Relaxed structures: CaNiCN

Films of CaNiCN with (100) faces were cut to different thicknesses. Each has the bulk's composition, and bare surfaces. Indices refer to the conventional cell of the ordered crystal (P4/nmm). The in-plane lattice was held at the bulk's, and all atoms relaxed.

CaNiCN (P4/nmm), relaxed in r2SCAN+rVV10:
{"group": "P4/nmm", "origin": 2, "cell": {"a": 3.431, "c": 7.401}, "sites": [["C", "2c", 0.25, 0.25, 0.1607], ["Ca", "2c", 0.25, 0.25, 0.6641], ["N", "2c", 0.25, 0.25, 0.3397], ["Ni", "2a", 0.25, 0.75, 0]]}

The (100) surface of CaNiCN (P4/nmm), 5.1 Å film, relaxed in r2SCAN:
12
Lattice="3.4413 0 0 0 7.4221 0 0 0 16.4242" pbc="T T F"
N 0 2.456 6.465
Ca 0 4.916 6.496
Ni 1.721 0.111 6.639
C 0 1.205 6.578
Ca 1.721 2.518 8.212
N 1.721 4.856 8.212
C 1.721 6.231 8.212
Ni 0 7.337 8.212
Ni 1.721 0.111 9.785
C 0 1.205 9.846
Ca 0 4.916 9.929
N 0 2.456 9.959

The (100) surface of CaNiCN (P4/nmm), 5.1 Å film, relaxed in PBEsol:
12
Lattice="3.4236 0 0 0 7.3592 0 0 0 16.4242" pbc="T T F"
N 0 2.444 6.471
Ca 0 4.866 6.506
Ni 1.712 0.113 6.635
C 0 1.184 6.59
Ca 1.712 2.492 8.212
N 1.712 4.818 8.212
C 1.712 6.189 8.212
Ni 0 7.28 8.212
Ni 1.712 0.113 9.789
C 0 1.184 9.834
Ca 0 4.866 9.919
N 0 2.444 9.953

The (100) surface of CaNiCN (P4/nmm), 5.1 Å film, relaxed in r2SCAN+rVV10:
12
Lattice="3.4306 0 0 0 7.4018 0 0 0 16.4242" pbc="T T F"
N 0 2.453 6.465
Ca 0 4.902 6.492
Ni 1.715 0.11 6.636
C 0 1.2 6.578
Ca 1.715 2.51 8.212
N 1.715 4.841 8.212
C 1.715 6.214 8.212
Ni 0 7.318 8.212
Ni 1.715 0.11 9.788
C 0 1.2 9.846
Ca 0 4.902 9.932
N 0 2.453 9.96

The (100) surface of CaNiCN (P4/nmm), 6.8 Å film, relaxed in r2SCAN:
16
Lattice="3.4413 0 0 0 7.4221 0 0 0 18.1363" pbc="T T F"
C 0 1.315 6.52
N 0 2.563 6.465
Ca 0 4.971 6.474
Ni 1.721 0.183 6.673
N 1.721 4.908 8.131
Ca 1.721 2.538 8.23
C 1.721 6.267 8.165
Ni 0 7.388 8.255
Ni 1.721 0.034 9.882
Ca 0 4.884 9.907
C 0 1.155 9.972
N 0 2.514 10.005
Ni 0 7.239 11.464
C 1.721 6.107 11.616
Ca 1.721 2.451 11.662
N 1.721 4.859 11.671

The (100) surface of CaNiCN (P4/nmm), 6.8 Å film, relaxed in PBEsol:
16
Lattice="3.4236 0 0 0 7.3592 0 0 0 18.1363" pbc="T T F"
C 0 1.274 6.543
N 0 2.532 6.485
Ca 0 4.911 6.486
Ni 1.712 0.183 6.667
N 1.712 4.863 8.126
Ca 1.712 2.512 8.233
C 1.712 6.221 8.17
Ni 0 7.329 8.254
Ni 1.712 0.03 9.882
Ca 0 4.847 9.903
C 0 1.138 9.966
N 0 2.496 10.01
Ni 0 7.176 11.469
C 1.712 6.086 11.593
Ca 1.712 2.448 11.651
N 1.712 4.827 11.652

The (100) surface of CaNiCN (P4/nmm), 6.8 Å film, relaxed in r2SCAN+rVV10:
16
Lattice="3.4306 0 0 0 7.4018 0 0 0 18.1363" pbc="T T F"
C 0 1.307 6.522
N 0 2.556 6.466
Ca 0 4.955 6.47
Ni 1.715 0.181 6.671
N 1.715 4.889 8.132
Ca 1.715 2.528 8.233
C 1.715 6.248 8.167
Ni 0 7.367 8.255
Ni 1.715 0.035 9.882
Ca 0 4.873 9.903
C 0 1.154 9.969
N 0 2.512 10.004
Ni 0 7.221 11.466
C 1.715 6.094 11.614
Ca 1.715 2.447 11.667
N 1.715 4.846 11.67

The (100) surface of CaNiCN (P4/nmm), 8.6 Å film, relaxed in r2SCAN:
20
Lattice="3.4413 0 0 0 7.4221 0 0 0 19.8484" pbc="T T F"
N 0 2.511 6.435
C 0 1.261 6.484
Ca 0 4.932 6.474
Ni 1.721 0.147 6.699
N 1.721 4.864 8.121
Ca 1.721 2.507 8.189
C 1.721 6.22 8.185
Ni 0 7.341 8.287
C 0 1.137 9.924
N 0 2.469 9.924
Ca 0 4.89 9.924
Ni 1.721 7.365 9.924
Ni 0 7.341 11.562
Ca 1.721 2.507 11.659
N 1.721 4.864 11.727
C 1.721 6.22 11.663
Ni 1.721 0.147 13.149
C 0 1.261 13.364
N 0 2.511 13.413
Ca 0 4.932 13.374

The (100) surface of CaNiCN (P4/nmm), 8.6 Å film, relaxed in PBEsol:
20
Lattice="3.4236 0 0 0 7.3592 0 0 0 19.8484" pbc="T T F"
C 0 1.221 6.545
N 0 2.479 6.461
Ca 0 4.878 6.484
Ni 1.712 0.141 6.688
N 1.712 4.829 8.126
Ca 1.712 2.487 8.203
C 1.712 6.181 8.193
Ni 0 7.299 8.279
C 0 1.132 9.924
N 0 2.465 9.924
Ca 0 4.857 9.924
Ni 1.712 7.307 9.924
Ca 1.712 2.487 11.646
Ni 0 7.299 11.569
N 1.712 4.829 11.723
C 1.712 6.181 11.656
Ni 1.712 0.141 13.16
C 0 1.221 13.303
N 0 2.479 13.388
Ca 0 4.878 13.364

The (100) surface of CaNiCN (P4/nmm), 8.6 Å film, relaxed in r2SCAN+rVV10:
20
Lattice="3.4306 0 0 0 7.4018 0 0 0 19.8484" pbc="T T F"
N 0 2.503 6.44
C 0 1.253 6.495
Ca 0 4.918 6.47
Ni 1.715 0.143 6.697
N 1.715 4.849 8.125
Ca 1.715 2.499 8.195
C 1.715 6.203 8.189
Ni 0 7.326 8.287
C 0 1.137 9.924
N 0 2.47 9.924
Ca 0 4.879 9.924
Ni 1.715 7.347 9.924
Ni 0 7.326 11.562
Ca 1.715 2.499 11.653
N 1.715 4.849 11.724
C 1.715 6.203 11.659
Ni 1.715 0.143 13.151
C 0 1.253 13.354
N 0 2.503 13.409
Ca 0 4.918 13.378

The (100) surface of CaNiCN (P4/nmm), 10.3 Å film, relaxed in r2SCAN:
24
Lattice="3.4413 0 0 0 7.4221 0 0 0 21.5605" pbc="T T F"
N 0 2.558 6.428
C 0 1.31 6.487
Ca 0 4.983 6.451
Ni 1.721 0.196 6.697
N 1.721 4.913 8.102
Ca 1.721 2.552 8.186
C 1.721 6.267 8.18
Ni 0 7.386 8.292
C 0 1.19 9.937
N 0 2.517 9.914
Ca 0 4.929 9.895
Ni 1.721 7.408 9.945
Ni 0 0.014 11.615
N 1.721 4.905 11.647
C 1.721 6.232 11.623
Ca 1.721 2.493 11.666
Ni 1.721 0.036 13.269
C 0 1.155 13.38
Ca 0 4.87 13.374
N 0 2.509 13.458
Ni 0 7.226 14.863
Ca 1.721 2.439 15.109
N 1.721 4.864 15.132
C 1.721 6.112 15.073

The (100) surface of CaNiCN (P4/nmm), 10.3 Å film, relaxed in PBEsol:
24
Lattice="3.4236 0 0 0 7.3592 0 0 0 21.5605" pbc="T T F"
C 0 1.252 6.54
N 0 2.51 6.458
Ca 0 4.91 6.471
Ni 1.712 0.179 6.692
N 1.712 4.862 8.107
Ca 1.712 2.516 8.205
C 1.712 6.214 8.19
Ni 0 7.327 8.289
C 0 1.169 9.937
N 0 2.499 9.926
Ca 0 4.883 9.897
Ni 1.712 7.347 9.944
Ni 0 0.012 11.616
N 1.712 4.86 11.635
C 1.712 6.19 11.624
Ca 1.712 2.477 11.663
Ni 1.712 0.032 13.271
C 0 1.145 13.37
Ca 0 4.843 13.356
N 0 2.497 13.454
Ni 0 7.18 14.869
C 1.712 6.108 15.021
Ca 1.712 2.449 15.09
N 1.712 4.85 15.103

The (100) surface of CaNiCN (P4/nmm), 10.3 Å film, relaxed in r2SCAN+rVV10:
24
Lattice="3.4306 0 0 0 7.4018 0 0 0 21.5605" pbc="T T F"
N 0 2.549 6.433
C 0 1.3 6.496
Ca 0 4.966 6.45
Ni 1.715 0.192 6.699
N 1.715 4.894 8.107
Ca 1.715 2.541 8.194
C 1.715 6.248 8.185
Ni 0 7.367 8.295
C 0 1.187 9.938
N 0 2.515 9.917
Ca 0 4.915 9.896
Ni 1.715 7.389 9.947
Ni 0 0.012 11.614
N 1.715 4.886 11.644
C 1.715 6.215 11.622
Ca 1.715 2.487 11.665
Ni 1.715 0.035 13.265
C 0 1.154 13.375
Ca 0 4.86 13.367
N 0 2.508 13.453
Ni 0 7.21 14.862
Ca 1.715 2.436 15.11
N 1.715 4.853 15.127
C 1.715 6.101 15.065
